Relaxed structures from a DFT study of Sr on Y's site in Y2O3 (Ia-3)

They can include metastable forms and reference structures, such as a clean host or a free molecule. Learned potentials proposed many of the starting structures, and made any amorphous part.

A periodic cell (O48SrY31, charge -1), relaxed in r2SCAN:
80
Lattice="0 0 -10.6087 0 10.6087 0 10.6087 0 0" pbc="T T T"
Sr 0.003 0 -10.6
Y 5.306 0.001 -10.602
Y 0 5.303 -10.602
Y 5.307 5.304 -10.604
Y 7.957 7.61 -10.577
Y 2.665 8.275 -10.584
O 3.791 1.372 -9.558
O 6.782 3.929 -9.561
O 1.498 6.645 -9.56
O 9.01 9.159 -9.425
O 9.433 1.6 -9.154
O 1.047 3.789 -9.23
O 6.344 6.781 -9.215
O 4.305 9.113 -9.22
O 6.65 1.043 -9.107
O 3.931 4.262 -9.112
O 9.227 6.305 -9.107
O 1.451 9.431 -9.001
Y 5.294 2.643 -8.3
Y 10.593 7.946 -8.27
Y 2.307 5.291 -7.958
Y 7.609 5.289 -7.951
Y 8.279 0.016 -7.94
Y 3.001 10.583 -7.949
Y 10.585 2.654 -7.604
Y 5.322 7.957 -7.6
O 1.375 1.046 -6.813
O 9.224 4.268 -6.775
O 3.933 6.342 -6.798
O 6.681 9.565 -6.772
O 4.265 1.491 -6.675
O 6.344 3.803 -6.672
O 1.046 6.779 -6.673
O 9.568 9.113 -6.639
O 9.116 1.383 -6.299
O 1.493 3.929 -6.341
O 6.808 6.677 -6.336
O 3.829 9.22 -6.335
Y 0.003 0.001 -5.298
Y 5.306 0 -5.299
Y 2.647 2.305 -5.313
Y 7.959 3.002 -5.284
Y 0.002 5.305 -5.297
Y 5.307 5.304 -5.299
Y 2.653 7.606 -5.312
Y 7.967 8.305 -5.284
O 6.784 1.388 -4.262
O 3.807 3.931 -4.262
O 9.12 6.681 -4.256
O 1.497 9.227 -4.296
O 1.046 1.497 -3.957
O 9.567 3.83 -3.924
O 4.27 6.805 -3.925
O 6.348 9.118 -3.921
O 3.931 1.044 -3.824
O 6.68 4.268 -3.798
O 1.389 6.343 -3.818
O 9.237 9.565 -3.785
Y 5.292 2.651 -2.996
Y 0.026 7.956 -2.992
Y 2.334 10.592 -2.655
Y 7.612 0.025 -2.648
Y 3.003 5.318 -2.646
Y 8.307 5.317 -2.638
Y 0.019 2.663 -2.326
Y 5.32 7.963 -2.298
O 9.163 1.176 -1.596
O 1.384 4.304 -1.489
O 6.684 6.347 -1.485
O 3.965 9.566 -1.49
O 6.307 1.496 -1.377
O 4.269 3.827 -1.382
O 9.566 6.819 -1.366
O 1.178 9.01 -1.439
O 1.602 1.449 -1.17
O 9.114 3.962 -1.037
O 3.831 6.679 -1.038
O 6.821 9.236 -1.039
Y 7.948 2.332 -0.011
Y 2.656 2.998 -0.019

A periodic cell (O48SrY31, charge +1), relaxed in r2SCAN:
80
Lattice="0 0 -10.6087 0 10.6087 0 10.6087 0 0" pbc="T T T"
Y 2.71 3.047 -10.602
Y 0.007 5.263 -10.588
Y 5.353 5.295 -10.602
Y 7.977 7.655 -10.575
Y 7.877 2.371 -10.518
Y 2.864 8.167 -10.393
Sr 0.216 0.236 -10.272
O 1.505 6.602 -9.575
O 3.783 1.366 -9.548
O 6.798 3.921 -9.534
O 9.084 9.224 -9.47
O 1.05 3.764 -9.216
O 6.36 6.791 -9.216
O 4.395 9.106 -9.199
O 6.607 1.03 -9.117
O 9.372 1.679 -9.117
O 3.961 4.282 -9.084
O 9.228 6.307 -9.126
O 1.552 9.352 -9.037
Y 5.28 2.649 -8.261
Y 10.598 7.926 -8.293
Y 8.265 0.007 -7.94
Y 2.311 5.277 -7.926
Y 7.62 5.295 -7.931
Y 3.04 10.584 -7.909
Y 10.582 2.688 -7.557
Y 5.334 7.921 -7.561
O 1.371 1.022 -6.864
O 3.922 6.333 -6.773
O 6.676 9.556 -6.779
O 4.274 1.476 -6.664
O 6.35 3.789 -6.659
O 9.226 4.289 -6.748
O 1.044 6.784 -6.666
O 9.578 9.108 -6.697
O 9.123 1.373 -6.301
O 1.498 3.929 -6.317
O 6.793 6.644 -6.339
O 3.821 9.212 -6.312
Y 7.941 8.284 -5.355
Y 2.673 2.317 -5.331
Y 7.967 2.989 -5.282
Y 0.017 5.311 -5.278
Y 5.307 5.284 -5.285
Y 2.641 7.604 -5.274
Y 5.308 10.595 -5.293
Y 10.599 10.599 -5.324
O 6.802 1.354 -4.253
O 3.822 3.907 -4.246
O 9.108 6.687 -4.239
O 1.474 9.203 -4.192
O 1.075 1.529 -4.007
O 9.124 9.527 -3.974
O 9.591 3.817 -3.914
O 4.261 6.781 -3.907
O 6.314 9.089 -3.916
O 3.943 1.033 -3.794
O 6.705 4.254 -3.787
O 1.365 6.365 -3.772
Y 10.477 7.988 -3.062
Y 5.332 2.648 -2.992
Y 2.3 0.086 -2.702
Y 3.013 5.303 -2.65
Y 7.591 10.519 -2.717
Y 8.321 5.28 -2.633
Y 0.129 2.691 -2.36
Y 5.288 7.927 -2.29
O 10.608 10.041 -1.886
O 9.654 0.597 -1.826
O 1.401 4.305 -1.49
O 6.717 6.349 -1.487
O 6.472 1.464 -1.399
O 4.328 3.806 -1.371
O 9.62 6.82 -1.36
O 3.708 9.476 -1.412
O 1.688 1.523 -1.171
O 9.152 3.786 -1.078
O 6.735 9.224 -1.057
O 3.861 6.634 -1.013
Y 5.287 0.03 -0.013

A periodic cell (O48SrY31, charge -1), relaxed in r2SCAN:
80
Lattice="0 0 -10.6087 0 10.6087 0 10.6087 0 0" pbc="T T T"
Y 5.303 5.308 -10.606
Y 5.301 10.592 -10.606
O 3.916 1.457 -9.688
O 6.801 3.921 -9.573
O 1.493 6.649 -9.578
O 9.069 9.22 -9.568
O 4.319 9.007 -9.312
O 9.57 1.487 -9.236
O 1.044 3.8 -9.23
O 6.367 6.774 -9.229
O 1.281 9.466 -9.218
O 6.694 1.035 -9.116
O 3.927 4.279 -9.118
O 9.23 6.329 -9.13
Y 5.303 2.645 -8.31
Y 10.591 7.943 -8.314
Sr 2.945 0 -7.959
Y 8.301 0.001 -7.959
Y 2.307 5.304 -7.959
Y 7.606 5.304 -7.959
Y 10.59 2.667 -7.604
Y 5.303 7.964 -7.606
O 9.23 4.281 -6.787
O 3.927 6.329 -6.8
O 6.695 9.574 -6.803
O 1.282 1.144 -6.701
O 6.366 3.835 -6.689
O 1.044 6.808 -6.688
O 9.57 9.122 -6.681
O 4.318 1.602 -6.606
O 9.07 1.389 -6.349
O 1.492 3.959 -6.339
O 6.802 6.687 -6.346
O 3.916 9.153 -6.23
Y 5.302 0.017 -5.311
Y 10.59 0.03 -5.294
Y 2.645 2.324 -5.296
Y 7.946 3.009 -5.303
Y 0.003 5.315 -5.305
Y 5.302 5.302 -5.311
Y 2.668 7.611 -5.302
Y 7.951 8.311 -5.308
O 3.813 3.938 -4.252
O 9.107 6.685 -4.266
O 1.481 9.238 -4.281
O 6.808 1.392 -4.245
O 1.036 1.494 -3.888
O 9.568 3.816 -3.924
O 4.266 6.785 -3.921
O 6.355 9.119 -3.926
O 3.923 1.052 -3.793
O 6.681 4.268 -3.809
O 1.374 6.351 -3.804
O 9.22 9.565 -3.807
Y 5.304 2.651 -2.994
Y 10.604 7.962 -3.012
Y 2.301 0 -2.655
Y 7.605 -0.001 -2.654
Y 2.998 5.304 -2.655
Y 8.303 5.305 -2.655
Y 10.605 2.647 -2.297
Y 5.305 7.959 -2.315
O 9.22 1.045 -1.504
O 1.374 4.259 -1.503
O 6.681 6.341 -1.5
O 3.922 9.556 -1.516
O 6.355 1.49 -1.383
O 4.266 3.825 -1.387
O 9.568 6.793 -1.385
O 1.036 9.115 -1.421
O 3.812 6.671 -1.057
O 6.808 9.217 -1.063
O 1.48 1.371 -1.027
O 9.107 3.925 -1.044
Y 7.951 2.297 -0.001
Y 2.667 2.998 -0.008
Y 0.002 5.293 -0.003
Y 7.947 7.6 -0.007
Y 2.645 8.286 -0.012
Y 10.589 10.579 -0.016

A periodic cell (O48SrY31, charge +1), relaxed in r2SCAN:
80
Lattice="0 0 -10.6087 0 10.6087 0 10.6087 0 0" pbc="T T T"
Y 5.334 5.303 -10.603
O 3.94 1.465 -9.709
O 6.8 3.931 -9.567
O 9.129 9.218 -9.577
O 1.484 6.819 -9.515
O 9.499 1.551 -9.275
O 4.278 8.989 -9.329
O 1.041 3.851 -9.25
O 6.375 6.784 -9.225
O 6.688 1.03 -9.109
O 3.924 4.295 -9.127
O 9.242 6.335 -9.103
O 0.894 10.123 -8.525
Y 5.315 2.669 -8.313
Y 10.521 7.906 -8.216
Sr 3.169 0.001 -7.957
Y 8.315 0 -7.956
Y 2.311 5.304 -7.956
Y 7.608 5.304 -7.956
Y 10.521 2.704 -7.695
Y 5.314 7.94 -7.598
O 0.894 0.486 -7.385
O 9.242 4.275 -6.808
O 3.923 6.314 -6.785
O 6.689 9.579 -6.804
O 6.375 3.826 -6.687
O 1.041 6.757 -6.662
O 4.279 1.62 -6.583
O 9.499 9.058 -6.636
O 1.484 3.79 -6.396
O 9.13 1.391 -6.334
O 6.8 6.677 -6.345
O 3.94 9.143 -6.202
Y 5.337 0.007 -5.283
Y 7.96 2.996 -5.303
Y 0.011 5.282 -5.285
Y 5.334 5.306 -5.309
Y 2.685 7.599 -5.283
Y 7.932 8.268 -5.286
Y 10.534 10.538 -5.262
Y 2.769 2.407 -5.199
O 9.145 6.671 -4.254
O 6.832 1.386 -4.239
O 3.841 3.947 -4.232
O 1.481 9.223 -4.233
O 1.064 1.485 -4.038
O 9.574 3.807 -3.93
O 4.285 6.778 -3.92
O 6.375 9.13 -3.919
O 3.95 1.074 -3.753
O 6.701 4.266 -3.807
O 1.389 6.335 -3.792
O 9.243 9.543 -3.792
Y 5.357 2.657 -2.962
Y 0.015 7.936 -2.971
Y 2.325 0 -2.651
Y 7.625 0 -2.652
Y 3.018 5.304 -2.652
Y 8.313 5.304 -2.651
Y 0.015 2.674 -2.331
Y 5.358 7.951 -2.342
O 3.951 9.534 -1.55
O 9.244 1.065 -1.511
O 1.389 4.274 -1.51
O 6.701 6.343 -1.497
O 6.375 1.479 -1.385
O 4.286 3.831 -1.383
O 9.574 6.801 -1.373
O 1.065 9.123 -1.265
O 1.481 1.386 -1.07
O 3.841 6.661 -1.072
O 6.832 9.223 -1.064
O 9.145 3.937 -1.049
Y 2.769 8.201 -0.104
Y 10.533 0.07 -0.04
Y 7.933 2.34 -0.017
Y 2.685 3.01 -0.021
Y 0.01 5.326 -0.017
Y 7.96 7.613 -0.001
Y 5.337 10.602 -0.021

A periodic cell (O48SrY31, charge +3), relaxed in r2SCAN:
80
Lattice="0 0 -10.6087 0 10.6087 0 10.6087 0 0" pbc="T T T"
O 3.928 1.455 -9.71
O 6.799 3.932 -9.565
O 9.151 9.222 -9.575
O 1.48 6.829 -9.504
O 9.497 1.551 -9.281
O 1.044 3.857 -9.256
O 4.267 9.005 -9.309
O 6.364 6.798 -9.226
O 6.688 1.028 -9.107
O 3.924 4.289 -9.124
O 9.23 6.331 -9.104
O 0.868 10.13 -8.497
Y 5.317 2.671 -8.317
Y 10.516 7.882 -8.204
Sr 3.159 -0.001 -7.955
Y 8.323 0.001 -7.954
Y 2.308 5.305 -7.954
Y 7.601 5.305 -7.957
Y 10.514 2.729 -7.705
Y 5.317 7.939 -7.595
O 0.875 0.48 -7.41
O 9.23 4.283 -6.812
O 3.925 6.318 -6.786
O 6.688 9.578 -6.806
O 6.361 3.81 -6.684
O 1.044 6.756 -6.655
O 4.269 1.605 -6.603
O 9.498 9.059 -6.632
O 1.48 3.782 -6.409
O 9.161 1.393 -6.341
O 6.802 6.673 -6.346
O 3.927 9.152 -6.206
Y 5.337 0.01 -5.275
Y 7.963 2.998 -5.297
Y 0.016 5.275 -5.285
Y 5.333 5.305 -5.299
Y 2.678 7.597 -5.277
Y 7.939 8.258 -5.276
Y 2.755 2.405 -5.205
Y 10.529 10.534 -5.243
O 6.839 1.387 -4.253
O 9.155 6.668 -4.25
O 3.838 3.944 -4.233
O 1.489 9.225 -4.241
O 1.065 1.481 -4.033
O 9.579 3.804 -3.933
O 4.287 6.781 -3.922
O 6.376 9.13 -3.918
O 3.953 1.072 -3.762
O 6.707 4.263 -3.811
O 1.394 6.33 -3.789
O 9.25 9.538 -3.78
Y 5.354 2.657 -2.961
Y 0.02 7.936 -2.962
Y 2.336 -0.001 -2.651
Y 7.627 0.004 -2.655
Y 3.027 5.304 -2.65
Y 8.318 5.304 -2.652
Y 0.017 2.671 -2.34
Y 5.353 7.948 -2.343
O 9.25 1.067 -1.526
O 1.393 4.274 -1.512
O 6.708 6.351 -1.494
O 3.954 9.536 -1.539
O 6.374 1.476 -1.386
O 4.288 3.828 -1.38
O 9.577 6.803 -1.371
O 1.066 9.127 -1.265
O 1.49 1.386 -1.06
O 3.84 6.663 -1.067
O 6.842 9.223 -1.059
O 9.155 3.939 -1.05
Y 10.527 0.074 -0.06
Y 2.757 8.204 -0.101
Y 7.934 2.349 -0.027
Y 2.677 3.015 -0.022
Y 0.015 5.336 -0.019
Y 5.334 5.301 -0.004
Y 7.966 7.609 -0.004
Y 5.343 10.597 -0.026

A periodic cell (O48SrY31, atomic moments summing to 0.9 μB), relaxed in r2SCAN:
80
Lattice="0 0 -10.6087 0 10.6087 0 10.6087 0 0" pbc="T T T"
O 3.907 1.454 -9.688
O 6.795 3.925 -9.575
O 1.486 6.652 -9.582
O 9.073 9.22 -9.579
O 4.304 9.007 -9.312
O 9.566 1.487 -9.243
O 1.04 3.8 -9.236
O 6.357 6.78 -9.235
O 1.278 9.473 -9.218
O 6.692 1.036 -9.125
O 3.921 4.277 -9.124
O 9.221 6.33 -9.133
Y 5.303 2.648 -8.329
Y 10.583 7.936 -8.314
Sr 2.939 0.001 -7.965
Y 8.294 0 -7.966
Y 2.3 5.301 -7.965
Y 7.604 5.301 -7.964
Y 10.583 2.668 -7.613
Y 5.302 7.956 -7.607
O 9.219 4.276 -6.795
O 3.921 6.329 -6.804
O 6.691 9.566 -6.805
O 1.281 1.139 -6.707
O 6.352 3.822 -6.693
O 1.041 6.806 -6.693
O 9.567 9.118 -6.688
O 4.312 1.602 -6.614
O 9.071 1.385 -6.356
O 6.797 6.677 -6.352
O 1.484 3.955 -6.346
O 3.909 9.154 -6.237
Y 5.304 0.006 -5.308
Y 10.582 0.024 -5.295
Y 2.633 2.33 -5.292
Y 7.943 2.999 -5.303
Y 5.294 5.299 -5.31
Y 10.603 5.311 -5.31
Y 2.659 7.607 -5.302
Y 7.951 8.303 -5.313
O 6.802 1.386 -4.25
O 3.806 3.934 -4.257
O 9.102 6.681 -4.268
O 1.478 9.236 -4.28
O 1.034 1.492 -3.897
O 9.561 3.811 -3.933
O 4.261 6.782 -3.928
O 6.355 9.115 -3.931
O 3.92 1.05 -3.801
O 6.676 4.262 -3.814
O 1.368 6.348 -3.812
O 9.218 9.559 -3.812
Y 5.3 2.65 -2.994
Y 10.598 7.954 -3.014
Y 2.301 0.001 -2.659
Y 2.99 5.301 -2.659
Y 8.296 5.301 -2.66
Y 7.606 10.607 -2.66
Y 10.601 2.652 -2.306
Y 5.302 7.954 -2.325
O 9.219 1.045 -1.509
O 1.369 4.258 -1.508
O 6.676 6.343 -1.505
O 3.922 9.555 -1.52
O 6.354 1.487 -1.387
O 4.26 3.823 -1.391
O 9.563 6.792 -1.388
O 1.036 9.112 -1.421
O 9.104 3.924 -1.051
O 3.807 6.672 -1.065
O 6.805 9.217 -1.067
O 1.479 1.37 -1.035
Y 7.95 2.304 -0.008
Y 2.659 3 -0.017
Y 5.295 5.306 -0.008
Y 10.605 5.289 -0.011
Y 7.944 7.6 -0.016
Y 2.64 8.274 -0.028
Y 5.304 10.598 -0.008
Y 10.582 10.59 -0.026

A periodic cell (O48SrY31, charge +2, atomic moments summing to 0.9 μB), relaxed in r2SCAN:
80
Lattice="0 0 -10.6087 0 10.6087 0 10.6087 0 0" pbc="T T T"
O 3.931 1.458 -9.707
O 6.797 3.934 -9.567
O 9.157 9.222 -9.57
O 1.48 6.826 -9.509
O 9.5 1.55 -9.282
O 1.041 3.859 -9.254
O 4.268 9.003 -9.314
O 6.366 6.798 -9.227
O 6.69 1.033 -9.11
O 3.925 4.291 -9.128
O 9.228 6.329 -9.105
O 0.877 10.122 -8.507
Y 5.317 2.672 -8.321
Y 10.508 7.872 -8.201
Sr 3.168 0 -7.954
Y 8.317 0.001 -7.955
Y 2.315 5.304 -7.955
Y 7.597 5.304 -7.957
Y 10.506 2.739 -7.709
Y 5.317 7.939 -7.591
O 0.879 0.484 -7.403
O 9.228 4.284 -6.811
O 3.924 6.319 -6.784
O 6.691 9.575 -6.803
O 6.363 3.814 -6.684
O 1.042 6.749 -6.658
O 4.272 1.607 -6.596
O 9.5 9.059 -6.631
O 1.48 3.783 -6.402
O 9.163 1.391 -6.344
O 6.8 6.673 -6.345
O 3.932 9.15 -6.205
Y 5.342 0 -5.276
Y 7.959 2.997 -5.296
Y 0.015 5.28 -5.278
Y 5.329 5.308 -5.302
Y 2.68 7.598 -5.279
Y 7.936 8.26 -5.28
Y 2.766 2.41 -5.194
Y 10.527 10.527 -5.232
O 6.841 1.384 -4.25
O 3.84 3.945 -4.231
O 9.149 6.669 -4.249
O 1.485 9.223 -4.233
O 1.072 1.483 -4.035
O 9.573 3.804 -3.935
O 4.286 6.776 -3.918
O 6.379 9.129 -3.916
O 3.959 1.072 -3.761
O 6.703 4.261 -3.814
O 1.39 6.333 -3.794
O 9.246 9.537 -3.779
Y 5.355 2.658 -2.96
Y 0.019 7.929 -2.963
Y 2.336 0.001 -2.652
Y 7.624 0.001 -2.651
Y 3.017 5.304 -2.651
Y 8.313 5.304 -2.651
Y 0.021 2.679 -2.339
Y 5.357 7.948 -2.343
O 9.246 1.071 -1.526
O 1.39 4.276 -1.507
O 6.703 6.348 -1.491
O 3.958 9.534 -1.542
O 6.378 1.48 -1.388
O 4.289 3.833 -1.384
O 9.574 6.801 -1.369
O 1.073 9.126 -1.267
O 1.484 1.387 -1.07
O 9.148 3.938 -1.054
O 3.84 6.663 -1.072
O 6.841 9.226 -1.054
Y 10.525 0.081 -0.07
Y 2.766 8.199 -0.109
Y 7.935 2.348 -0.022
Y 2.68 3.012 -0.024
Y 0.013 5.328 -0.025
Y 5.33 5.302 0
Y 7.963 7.611 -0.006
Y 5.343 10.607 -0.026

A periodic cell (O48SrY31, charge +1), relaxed in r2SCAN:
80
Lattice="0 0 -10.6087 0 10.6087 0 10.6087 0 0" pbc="T T T"
Y 0.02 5.293 -10.599
Y 7.935 7.643 -10.586
Y 2.993 8.042 -10.485
O 3.789 1.376 -9.59
O 6.781 3.931 -9.569
O 1.376 9.407 -9.573
O 1.548 6.622 -9.512
O 8.994 9.21 -9.427
O 1.042 3.772 -9.231
O 6.301 6.788 -9.239
O 4.329 9.134 -9.16
O 6.62 1.039 -9.137
O 9.327 1.705 -9.121
O 3.938 4.276 -9.138
O 9.226 6.337 -9.11
Y 5.296 2.659 -8.321
Y 10.549 7.916 -8.348
Y 3.059 0.039 -7.972
Y 7.601 5.29 -7.961
Y 8.252 0.046 -7.927
Y 2.32 5.267 -7.936
Y 10.567 2.664 -7.598
Y 5.335 7.94 -7.564
O 1.354 0.941 -6.898
O 9.214 4.277 -6.793
O 3.922 6.354 -6.791
O 6.678 9.57 -6.775
O 4.235 1.458 -6.73
O 6.339 3.796 -6.692
O 1.039 6.825 -6.69
O 9.61 9.111 -6.669
O 9.143 1.366 -6.264
O 1.477 3.904 -6.338
O 6.824 6.675 -6.339
O 3.769 9.241 -6.342
Y 2.643 2.298 -5.34
Y 7.96 3.003 -5.297
Y 0 5.31 -5.341
Y 5.308 5.296 -5.32
Y 2.644 7.618 -5.286
Y 7.972 8.318 -5.322
Y 0.007 10.595 -5.274
Y 5.302 10.598 -5.313
O 6.762 1.384 -4.302
O 3.808 3.902 -4.312
O 9.145 6.713 -4.252
O 1.074 1.498 -3.983
O 9.567 3.86 -3.955
O 4.26 6.786 -3.958
O 6.345 9.114 -3.964
O 1.5 9.203 -4.031
O 3.924 1.034 -3.826
O 6.687 4.276 -3.807
O 1.363 6.334 -3.826
O 9.239 9.538 -3.781
Y 5.303 2.66 -3.034
Y 10.546 7.873 -3.027
Y 7.591 0.033 -2.692
Y 3.004 5.269 -2.701
Y 2.411 0.071 -2.625
Y 8.306 5.309 -2.648
Y 0.019 2.712 -2.383
Y 5.352 7.933 -2.365
O 9.112 1.254 -1.695
O 1.383 4.32 -1.498
O 6.718 6.355 -1.501
O 3.917 9.458 -1.473
O 6.274 1.485 -1.407
O 4.266 3.79 -1.417
O 9.597 6.853 -1.354
O 1.565 1.468 -1.187
O 3.905 6.582 -1.129
O 6.809 9.243 -1.075
O 9.117 3.99 -1.044
O 1.16 9.033 -0.469
Y 7.886 2.376 -0.054
Y 5.315 0.007 -0.022
Sr 10.409 0.267 -0.007
Y 2.654 3.015 -0.03
Y 5.352 5.247 -0.047

A periodic cell (O96SrY63, charge -1), relaxed in r2SCAN:
160
Lattice="-10.6087 -10.6087 0 -10.6087 0 -10.6087 0 -10.6087 -10.6087" pbc="T T T"
O -12.212 -12.061 -20.038
O -14.88 -14.432 -19.832
O -17.286 -16.952 -19.723
Y -13.612 -15.92 -18.562
Y -12.942 -10.591 -18.552
Y -15.908 -13.261 -18.218
Y -10.631 -7.951 -18.218
O -17.288 -14.873 -17.408
O -14.543 -11.654 -17.39
O -9.232 -9.56 -17.414
O -16.952 -19.723 -17.285
O -14.873 -17.409 -17.287
O -11.647 -12.099 -17.253
O -19.723 -17.286 -16.952
O -14.416 -14.534 -16.949
O -12.098 -9.225 -16.911
Y -13.262 -18.218 -15.908
Y -15.913 -15.913 -15.913
Y -18.563 -13.612 -15.919
Y -13.257 -12.91 -15.905
Y -10.607 -10.606 -15.911
Y -7.957 -8.298 -15.92
O -14.432 -19.833 -14.88
O -17.409 -17.287 -14.873
O -12.098 -14.528 -14.867
O -9.106 -11.986 -14.868
O -14.423 -9.226 -14.868
O -11.654 -17.39 -14.543
O -16.949 -14.415 -14.533
O -14.868 -12.097 -14.527
O -9.558 -9.11 -14.532
O -11.652 -6.796 -14.531
O -14.534 -16.949 -14.415
O -19.833 -14.88 -14.431
O -9.227 -14.869 -14.422
O -11.984 -11.647 -14.402
O -6.687 -9.566 -14.421
Y -15.92 -18.563 -13.612
Y -10.604 -13.258 -13.606
Y -18.219 -15.908 -13.261
Y -12.911 -15.905 -13.257
Y -13.607 -10.604 -13.258
Y -8.299 -10.609 -13.26
Y -3 -10.587 -13.266
Y -12.919 -5.297 -13.26
Y -10.592 -18.553 -12.941
Y -15.906 -13.257 -12.91
Y -5.297 -13.261 -12.919
Y -10.609 -7.957 -12.918
O -12.061 -20.039 -12.211
O -9.225 -16.912 -12.097
O -14.528 -14.867 -12.097
O -20.039 -12.211 -12.06
O -6.686 -11.659 -12.107
O -17.254 -11.647 -12.098
O -11.986 -9.565 -12.1
O -9.232 -6.35 -12.111
O -11.647 -14.403 -11.983
O -9.565 -12.1 -11.985
O -14.869 -9.106 -11.986
O -4.306 -9.12 -11.992
O -6.35 -6.795 -11.991
O -11.658 -3.804 -11.985
O -17.39 -14.543 -11.653
O -6.796 -14.531 -11.651
O -3.804 -11.985 -11.657
O -9.117 -9.232 -11.653
O -12.107 -6.686 -11.659
O -12.099 -17.253 -11.646
O -14.403 -11.984 -11.647
Y -7.951 -18.218 -10.631
Y -10.606 -15.911 -10.607
Y -13.258 -13.607 -10.603
Y -18.553 -12.942 -10.59
Y -7.957 -12.919 -10.608
Y -15.912 -10.607 -10.606
Y -10.609 -10.609 -10.608
Y -5.307 -10.611 -10.611
Y -13.261 -8.299 -10.608
Y -2.665 -8.276 -10.626
Y -7.96 -7.611 -10.614
Y -10.612 -5.306 -10.61
Y -5.305 -5.304 -10.608
Y -13.267 -3 -10.586
O -9.111 -14.532 -9.558
O -12.101 -11.986 -9.564
O -17.414 -9.232 -9.56
O -6.815 -9.234 -9.57
O -14.422 -6.687 -9.565
O -3.828 -6.675 -9.564
O -9.119 -3.964 -9.57
O -9.56 -17.414 -9.232
O -14.869 -14.422 -9.226
O -16.912 -12.098 -9.225
O -6.35 -12.111 -9.231
O -11.653 -9.117 -9.231
O -1.179 -9.007 -9.157
O -9.571 -6.815 -9.233
O -11.987 -14.868 -9.106
O -9.232 -11.653 -9.117
O -14.533 -9.558 -9.11
O -3.964 -9.571 -9.118
O -6.69 -6.35 -9.12
O -11.993 -4.306 -9.12
O -9.157 -1.179 -9.006
Y -10.609 -13.261 -8.298
Y -15.921 -7.957 -8.298
Y -5.312 -7.961 -8.307
Y -10.627 -2.665 -8.276
Y -8.298 -15.921 -7.956
Y -18.218 -10.631 -7.951
Y -12.919 -10.609 -7.956
Y -7.611 -10.614 -7.959
Y -8.307 -5.312 -7.96
Y -2.999 -5.31 -7.956
Y -10.614 -7.959 -7.611
Y -5.298 -2.655 -7.605
O -14.531 -11.652 -6.795
O -9.234 -9.57 -6.815
O -11.992 -6.349 -6.795
O -1.385 -6.338 -6.786
O -6.684 -4.268 -6.802
O -9.566 -14.422 -6.686
O -11.66 -12.107 -6.685
O -6.35 -9.12 -6.689
O -4.269 -6.802 -6.683
O -9.564 -3.827 -6.674
O -6.795 -11.991 -6.349
O -12.112 -9.231 -6.349
O -9.121 -6.69 -6.35
O -3.809 -3.93 -6.344
O -6.786 -1.385 -6.337
Y -13.261 -12.919 -5.297
Y -10.611 -10.611 -5.306
Y -5.305 -10.609 -5.304
Y -7.961 -8.307 -5.312
Y -2.655 -7.606 -5.297
Y -10.609 -5.304 -5.304
Y -5.305 -5.305 -5.304
Y 0 -5.304 -5.304
Y -7.956 -2.999 -5.309
Y -5.305 0 -5.304
O -9.12 -11.992 -4.306
O -6.803 -6.684 -4.268
O -1.495 -3.932 -4.265
O -9.571 -9.119 -3.964
O -6.345 -3.809 -3.93
O -4.266 -1.495 -3.932
O -11.986 -11.657 -3.804
O -6.675 -9.564 -3.827
O -3.931 -6.345 -3.809
Y -10.587 -13.266 -2.999
Y -5.31 -7.956 -2.999
Y -8.276 -10.627 -2.664
Y -7.606 -5.298 -2.655
O -3.933 -4.266 -1.494
O -6.338 -6.786 -1.385
O -9.007 -9.157 -1.178
Y -5.305 -5.304 0
Sr -0.001 -0.001 0.001

A periodic cell (O48SrY31, charge +1), relaxed in HSE06:
80
Lattice="0 0 -10.6087 0 10.6087 0 10.6087 0 0" pbc="T T T"
Y 5.295 0.025 -10.607
Y 2.709 3.045 -10.604
Y 0.014 5.269 -10.59
Y 5.355 5.295 -10.6
Y 7.98 7.646 -10.577
Y 7.876 2.377 -10.5
Y 2.877 8.167 -10.377
Sr 0.206 0.222 -10.284
O 1.51 6.608 -9.57
O 3.792 1.367 -9.545
O 6.793 3.921 -9.526
O 9.075 9.209 -9.455
O 1.053 3.77 -9.218
O 6.364 6.786 -9.212
O 4.391 9.109 -9.187
O 6.61 1.038 -9.112
O 9.372 1.666 -9.117
O 3.957 4.277 -9.09
O 9.23 6.306 -9.13
O 1.555 9.351 -9.04
Y 5.277 2.651 -8.258
Y 10.6 7.924 -8.292
Y 8.267 0.002 -7.937
Y 2.309 5.276 -7.925
Y 7.622 5.297 -7.929
Y 3.041 10.586 -7.906
Y 10.58 2.687 -7.56
Y 5.338 7.922 -7.557
O 1.372 1.025 -6.86
O 3.921 6.338 -6.774
O 6.676 9.556 -6.771
O 4.269 1.475 -6.664
O 6.354 3.792 -6.661
O 9.225 4.282 -6.747
O 1.048 6.778 -6.666
O 9.578 9.11 -6.696
O 9.124 1.377 -6.303
O 1.494 3.926 -6.324
O 6.789 6.645 -6.343
O 3.825 9.213 -6.314
Y 7.939 8.286 -5.359
Y 2.674 2.323 -5.334
Y 7.968 2.991 -5.28
Y 0.015 5.309 -5.283
Y 5.306 5.284 -5.291
Y 2.643 7.602 -5.277
Y 5.305 10.598 -5.292
Y 10.593 10.604 -5.327
O 6.796 1.356 -4.247
O 3.827 3.908 -4.243
O 9.105 6.683 -4.242
O 1.47 9.207 -4.192
O 1.081 1.531 -4.01
O 9.117 9.524 -3.982
O 9.592 3.821 -3.914
O 4.26 6.776 -3.909
O 6.31 9.093 -3.914
O 3.941 1.042 -3.799
O 6.703 4.251 -3.794
O 1.366 6.369 -3.783
Y 10.468 7.984 -3.081
Y 5.335 2.649 -2.99
Y 2.3 0.098 -2.708
Y 3.016 5.309 -2.651
Y 7.581 10.514 -2.719
Y 8.32 5.274 -2.636
Y 0.14 2.7 -2.36
Y 5.286 7.922 -2.29
O 10.6 10.047 -1.887
O 9.654 0.591 -1.833
O 1.408 4.31 -1.487
O 6.718 6.347 -1.485
O 6.479 1.461 -1.39
O 4.326 3.812 -1.371
O 9.62 6.816 -1.37
O 3.704 9.477 -1.406
O 1.689 1.527 -1.177
O 9.155 3.784 -1.077
O 6.726 9.218 -1.06
O 3.866 6.638 -1.009
